Relaxed structures: WMoCSi

In WMoCSi, every W atom was replaced by V, Nb or Ru. Each began in the structure of WMoCSi, and the atoms and the lattice relaxed within its symmetry.

WMoCSi (P3m1), relaxed in AM05 (VASP):
{"group": "P3m1", "cell": {"a": 2.95, "c": 6.501}, "sites": [["C", "1b", "1/3", "2/3", 0.2504], ["Mo", "1a", 0, 0, 0.4647], ["Si", "1b", "1/3", "2/3", 0.7469], ["W", "1a", 0, 0, 0.038]]}

VMoCSi (P3m1), relaxed in r2SCAN (our DFT code):
{"group": "P3m1", "cell": {"a": 2.871, "c": 6.644}, "sites": [["C", "1b", "1/3", "2/3", 0.2434], ["Mo", "1a", 0, 0, 0.4543], ["Si", "1b", "1/3", "2/3", 0.7547], ["V", "1a", 0, 0, 0.0476]]}

NbMoCSi (P3m1), relaxed in AM05 (VASP):
{"group": "P3m1", "cell": {"a": 2.969, "c": 6.777}, "sites": [["C", "1b", "1/3", "2/3", 0.2619], ["Mo", "1a", 0, 0, 0.4573], ["Nb", "1a", 0, 0, 0.0435], ["Si", "1b", "1/3", "2/3", 0.7374]]}

RuMoCSi (P3m1), relaxed in r2SCAN (our DFT code):
{"group": "P3m1", "cell": {"a": 2.981, "c": 6.277}, "sites": [["C", "1b", "1/3", "2/3", 0.2539], ["Mo", "1a", 0, 0, 0.4605], ["Ru", "1a", 0, 0, 0.0244], ["Si", "1b", "1/3", "2/3", 0.7612]]}

NbMoCSi (P3m1), held on the lattice of WMoCSi, relaxed in r2SCAN (our DFT code):
{"group": "P3m1", "cell": {"a": 2.983, "c": 6.497}, "sites": [["C", "1b", "1/3", "2/3", 0.2601], ["Mo", "1a", 0, 0, 0.4624], ["Nb", "1a", 0, 0, 0.0395], ["Si", "1b", "1/3", "2/3", 0.738]]}
